Relaxed structures: Sc6RuBi2

One point defect at a time was put into Sc6RuBi2: Bi vacancy; Ru-on-Bi antisite. The perfect cell has 27 atoms. Its lattice was held, and the atoms relaxed.

Sc6RuBi2 (P-62m), relaxed in r2SCAN:
{"group": "P-62m", "cell": {"a": 7.77, "c": 3.99}, "sites": [["Bi", "2d", "1/3", "2/3", 0.5], ["Ru", "1a", 0, 0, 0], ["Sc", "3f", 0, 0.6145, 0], ["Sc", "3g", 0, 0.2319, 0.5]]}

Sc6RuBi2 (P-62m), relaxed in PBEsol:
{"group": "P-62m", "cell": {"a": 7.71, "c": 3.927}, "sites": [["Bi", "2c", "1/3", "2/3", 0], ["Ru", "1b", 0, 0, 0.5], ["Sc", "3f", 0, 0.7672, 0], ["Sc", "3g", 0, 0.3856, 0.5]]}

A neutral Bi vacancy in Sc6RuBi2 (P-62m), 27-atom cell, relaxed in r2SCAN:
{"group": "R3", "cell": {"a": 13.458, "c": 11.971}, "sites": [["Bi", "3a", 0, 0, 0.4998], ["Bi", "3a", 0, 0, 0.8403], ["Bi", "9b", 0.003, 0.3356, 0.1665], ["Ru", "9b", 0.0128, 0.6679, 0.9991], ["Sc", "9b", 0.0738, 0.8186, 0.5036], ["Sc", "9b", 0.074, 0.5879, 0.5001], ["Sc", "9b", 0.0742, 0.8302, 0.1624], ["Sc", "9b", 0.1989, 0.4576, 0.6624], ["Sc", "9b", 0.2029, 0.4615, 0.9993], ["Sc", "9b", 0.2032, 0.4572, 0.3376]]}

A neutral Bi vacancy in Sc6RuBi2 (P-62m), 27-atom cell, relaxed in PBEsol:
{"group": "R3", "cell": {"a": 13.355, "c": 11.781}, "sites": [["Bi", "3a", 0, 0, 0.4983], ["Bi", "3a", 0, 0, 0.8377], ["Bi", "9b", 0.0001, 0.3313, 0.5], ["Ru", "9b", 0.0098, 0.6704, 0.9997], ["Sc", "9b", 0.0741, 0.8186, 0.5022], ["Sc", "9b", 0.0748, 0.8298, 0.165], ["Sc", "9b", 0.0751, 0.5876, 0.4991], ["Sc", "9b", 0.2009, 0.4597, 0.6639], ["Sc", "9b", 0.2023, 0.4602, 0.0004], ["Sc", "9b", 0.2036, 0.4585, 0.3355]]}

A neutral Ru-on-Bi antisite in Sc6RuBi2 (P-62m), 27-atom cell, relaxed in r2SCAN:
{"group": "R3", "cell": {"a": 13.458, "c": 11.971}, "sites": [["Bi", "3a", 0, 0, 0.5126], ["Bi", "3a", 0, 0, 0.8337], ["Bi", "9b", 0.0017, 0.337, 0.17], ["Ru", "3a", 0, 0, 0.1502], ["Ru", "9b", 0.0101, 0.6883, 0.3329], ["Sc", "9b", 0.0707, 0.5885, 0.5027], ["Sc", "9b", 0.0772, 0.5889, 0.1792], ["Sc", "9b", 0.0804, 0.8283, 0.1533], ["Sc", "9b", 0.1704, 0.0581, 0.3107], ["Sc", "9b", 0.1903, 0.0643, 0.0092], ["Sc", "9b", 0.2024, 0.4546, 0.3431]]}

A neutral Ru-on-Bi antisite in Sc6RuBi2 (P-62m), 27-atom cell, relaxed in PBEsol:
{"group": "R3", "cell": {"a": 13.355, "c": 11.781}, "sites": [["Bi", "3a", 0, 0, 0.5135], ["Bi", "3a", 0, 0, 0.8309], ["Bi", "9b", 0.0014, 0.3311, 0.502], ["Ru", "3a", 0, 0, 0.1518], ["Ru", "9b", 0.0094, 0.6879, 0.3334], ["Sc", "9b", 0.0713, 0.5877, 0.5021], ["Sc", "9b", 0.0771, 0.5886, 0.1802], ["Sc", "9b", 0.0796, 0.8283, 0.1533], ["Sc", "9b", 0.1719, 0.0585, 0.3128], ["Sc", "9b", 0.1883, 0.063, 0.0095], ["Sc", "9b", 0.2026, 0.4538, 0.3413]]}
